Relaxed structures: Cu2HgSiTe4

In Cu2HgSiTe4, one Si atom in 5 was replaced by Ag or Pt. All runs used one cell of 40 atoms, in which the atoms and the lattice relaxed.

Cu2HgSiTe4 (I-42m), relaxed in optB88-vdW (CP2K):
{"group": "I-42m", "cell": {"a": 6.286, "c": 11.997}, "sites": [["Cu", "4d", 0, 0.5, 0.25], ["Hg", "2a", 0, 0, 0], ["Si", "2b", 0, 0, 0.5], ["Te", "8i", 0.2282, 0.2282, 0.6355]]}

Ag substituting for Si in Cu2HgSiTe4 (I-42m), 1 in 5, relaxed in r2SCAN (our DFT code):
{"group": "I-4", "cell": {"a": 13.712, "c": 11.985}, "sites": [["Ag", "2b", 0, 0, 0.5], ["Cu", "2c", 0, 0.5, 0.25], ["Cu", "2d", 0, 0.5, 0.75], ["Cu", "8g", 0.0979, 0.7966, 0.7568], ["Cu", "8g", 0.1043, 0.7972, 0.2417], ["Hg", "2a", 0, 0, 0], ["Hg", "8g", 0.0933, 0.2903, 0.509], ["Si", "8g", 0.1025, 0.3024, 0.0003], ["Te", "8g", 0.038, 0.6504, 0.8702], ["Te", "8g", 0.0481, 0.1397, 0.6508], ["Te", "8g", 0.0547, 0.1642, 0.1328], ["Te", "8g", 0.0608, 0.6478, 0.3637], ["Te", "8g", 0.2412, 0.7435, 0.6311]]}

Ag substituting for Si in Cu2HgSiTe4 (I-42m), 1 in 5, relaxed in PBEsol (our DFT code):
{"group": "I-4", "cell": {"a": 13.569, "c": 11.905}, "sites": [["Ag", "2b", 0, 0, 0.5], ["Cu", "2c", 0, 0.5, 0.25], ["Cu", "2d", 0, 0.5, 0.75], ["Cu", "8g", 0.0981, 0.7971, 0.7571], ["Cu", "8g", 0.104, 0.7972, 0.2417], ["Hg", "2a", 0, 0, 0], ["Hg", "8g", 0.094, 0.2905, 0.508], ["Si", "8g", 0.1024, 0.3025, 0.0002], ["Te", "8g", 0.0394, 0.6501, 0.8689], ["Te", "8g", 0.0478, 0.1392, 0.6504], ["Te", "8g", 0.0541, 0.1632, 0.1341], ["Te", "8g", 0.0597, 0.6483, 0.3625], ["Te", "8g", 0.2414, 0.7443, 0.6327]]}

Ag substituting for Si in Cu2HgSiTe4 (I-42m), 1 in 5, relaxed in r2SCAN+SOC (our DFT code):
{"group": "I-4", "cell": {"a": 13.705, "c": 11.974}, "sites": [["Ag", "2b", 0, 0, 0.5], ["Cu", "2c", 0, 0.5, 0.25], ["Cu", "2d", 0, 0.5, 0.75], ["Cu", "8g", 0.0979, 0.7968, 0.7561], ["Cu", "8g", 0.1043, 0.7972, 0.2421], ["Hg", "2a", 0, 0, 0], ["Hg", "8g", 0.0934, 0.2919, 0.5089], ["Si", "8g", 0.1025, 0.3018, 0.0003], ["Te", "8g", 0.038, 0.6506, 0.87], ["Te", "8g", 0.0486, 0.1408, 0.6494], ["Te", "8g", 0.0544, 0.1633, 0.1331], ["Te", "8g", 0.0606, 0.6478, 0.3639], ["Te", "8g", 0.2416, 0.7441, 0.6308]]}

Ag substituting for Si in Cu2HgSiTe4 (I-42m), 1 in 5, relaxed in optB88-vdW (CP2K):
{"group": "I-4", "cell": {"a": 13.98, "c": 12.198}, "sites": [["Ag", "2b", 0, 0, 0.5], ["Cu", "2c", 0, 0.5, 0.25], ["Cu", "2d", 0, 0.5, 0.75], ["Cu", "8g", 0.0976, 0.7968, 0.7586], ["Cu", "8g", 0.1054, 0.7968, 0.2405], ["Hg", "2a", 0, 0, 0], ["Hg", "8g", 0.0934, 0.2895, 0.5088], ["Si", "8g", 0.1026, 0.3031, 0.0004], ["Te", "8g", 0.0379, 0.65, 0.8708], ["Te", "8g", 0.0479, 0.1388, 0.6519], ["Te", "8g", 0.0545, 0.1652, 0.1325], ["Te", "8g", 0.0608, 0.648, 0.3633], ["Te", "8g", 0.2397, 0.7434, 0.631]]}

Pt substituting for Si in Cu2HgSiTe4 (I-42m), 1 in 5, relaxed in r2SCAN (our DFT code):
{"group": "I-4", "cell": {"a": 13.656, "c": 11.98}, "sites": [["Cu", "2c", 0, 0.5, 0.25], ["Cu", "2d", 0, 0.5, 0.75], ["Cu", "8g", 0.0986, 0.7991, 0.7564], ["Cu", "8g", 0.1026, 0.7967, 0.2428], ["Hg", "2a", 0, 0, 0], ["Hg", "8g", 0.0952, 0.2864, 0.5109], ["Pt", "2b", 0, 0, 0.5], ["Si", "8g", 0.1011, 0.3036, 0.999], ["Te", "8g", 0.0398, 0.6513, 0.8679], ["Te", "8g", 0.0453, 0.1305, 0.6487], ["Te", "8g", 0.0544, 0.1652, 0.1314], ["Te", "8g", 0.0592, 0.648, 0.366], ["Te", "8g", 0.2416, 0.2582, 0.8675]]}

Pt substituting for Si in Cu2HgSiTe4 (I-42m), 1 in 5, relaxed in PBEsol (our DFT code):
{"group": "I-4", "cell": {"a": 13.538, "c": 11.883}, "sites": [["Cu", "2c", 0, 0.5, 0.25], ["Cu", "2d", 0, 0.5, 0.75], ["Cu", "8g", 0.0984, 0.7992, 0.7559], ["Cu", "8g", 0.1028, 0.7969, 0.2431], ["Hg", "2a", 0, 0, 0], ["Hg", "8g", 0.0956, 0.2881, 0.5098], ["Pt", "2b", 0, 0, 0.5], ["Si", "8g", 0.1012, 0.3032, 0.9994], ["Te", "8g", 0.0406, 0.6512, 0.8667], ["Te", "8g", 0.0457, 0.1317, 0.6479], ["Te", "8g", 0.0539, 0.1637, 0.1333], ["Te", "8g", 0.0585, 0.6483, 0.3645], ["Te", "8g", 0.2421, 0.7427, 0.6337]]}

Pt substituting for Si in Cu2HgSiTe4 (I-42m), 1 in 5, relaxed in r2SCAN+SOC (our DFT code):
{"group": "I-4", "cell": {"a": 13.636, "c": 11.992}, "sites": [["Cu", "2c", 0, 0.5, 0.25], ["Cu", "2d", 0, 0.5, 0.75], ["Cu", "8g", 0.0985, 0.799, 0.7559], ["Cu", "8g", 0.1027, 0.797, 0.2431], ["Hg", "2a", 0, 0, 0], ["Hg", "8g", 0.0954, 0.2877, 0.5105], ["Pt", "2b", 0, 0, 0.5], ["Si", "8g", 0.1011, 0.3032, 0.9992], ["Te", "8g", 0.04, 0.6513, 0.868], ["Te", "8g", 0.0456, 0.1316, 0.6472], ["Te", "8g", 0.0542, 0.1643, 0.1316], ["Te", "8g", 0.0589, 0.6481, 0.3662], ["Te", "8g", 0.2421, 0.7421, 0.6322]]}

Pt substituting for Si in Cu2HgSiTe4 (I-42m), 1 in 5, relaxed in HSE06 (VASP):
{"group": "I-4", "cell": {"a": 13.651, "c": 12.012}, "sites": [["Cu", "2c", 0, 0.5, 0.25], ["Cu", "2d", 0, 0.5, 0.75], ["Cu", "8g", 0.0987, 0.7989, 0.7551], ["Cu", "8g", 0.1023, 0.7961, 0.243], ["Hg", "2a", 0, 0, 0], ["Hg", "8g", 0.0964, 0.2882, 0.5099], ["Pt", "2b", 0, 0, 0.5], ["Si", "8g", 0.1006, 0.3028, 0.9994], ["Te", "8g", 0.0389, 0.6521, 0.8692], ["Te", "8g", 0.0457, 0.1303, 0.6461], ["Te", "8g", 0.0545, 0.165, 0.1301], ["Te", "8g", 0.06, 0.6475, 0.3689], ["Te", "8g", 0.2404, 0.258, 0.8694]]}

Pt substituting for Si in Cu2HgSiTe4 (I-42m), 1 in 5, relaxed in optB88-vdW (CP2K):
{"group": "I-4", "cell": {"a": 13.972, "c": 12.136}, "sites": [["Cu", "2c", 0, 0.5, 0.25], ["Cu", "2d", 0, 0.5, 0.75], ["Cu", "8g", 0.0973, 0.799, 0.7562], ["Cu", "8g", 0.1031, 0.7966, 0.2425], ["Hg", "2a", 0, 0, 0], ["Hg", "8g", 0.0959, 0.2889, 0.5094], ["Pt", "2b", 0, 0, 0.5], ["Si", "8g", 0.1015, 0.3031, 0.9997], ["Te", "8g", 0.0385, 0.6515, 0.868], ["Te", "8g", 0.0463, 0.1318, 0.6474], ["Te", "8g", 0.0546, 0.1651, 0.1322], ["Te", "8g", 0.06, 0.6478, 0.3653], ["Te", "8g", 0.241, 0.7412, 0.6329]]}
